Relaxed structures: Mn3Ga

In Mn3Ga, one Mn atom in 24 (next to 8 Mn) was replaced by Ti or Fe. All runs used one cell of 32 atoms, in which the atoms and the lattice relaxed.

Mn3Ga (Fm-3m), spin-polarized, not the ground state, relaxed in PBE (VASP):
{"group": "Fm-3m", "cell": {"a": 5.751}, "sites": [["Ga", "4a", 0, 0, 0], ["Mn", "4b", 0, 0, 0.5], ["Mn", "8c", 0.25, 0.25, 0.25]]}

Ti substituting for Mn (next to 8 Mn) in Mn3Ga (Fm-3m), 1 in 24, spin-polarized, not the ground state, relaxed in PBE (VASP) (doubtful):
{"group": "Fm-3m", "cell": {"a": 11.554}, "sites": [["Ga", "8c", 0.25, 0.25, 0.25], ["Ga", "24e", 0, 0, 0.2504], ["Mn", "4a", 0, 0, 0], ["Mn", "24d", 0, 0.25, 0.25], ["Mn", "32f", 0.125, 0.125, 0.125], ["Mn", "32f", 0.1273, 0.1273, 0.3727], ["Ti", "4b", 0, 0, 0.5]]}

Fe substituting for Mn (next to 8 Mn) in Mn3Ga (Fm-3m), 1 in 24, spin-polarized, not the ground state, relaxed in PBE (VASP):
{"group": "Fm-3m", "cell": {"a": 11.492}, "sites": [["Fe", "4b", 0, 0, 0.5], ["Ga", "8c", 0.25, 0.25, 0.25], ["Ga", "24e", 0, 0, 0.2484], ["Mn", "4a", 0, 0, 0], ["Mn", "24d", 0, 0.25, 0.25], ["Mn", "32f", 0.1241, 0.1241, 0.3759], ["Mn", "32f", 0.1253, 0.1253, 0.1253]]}
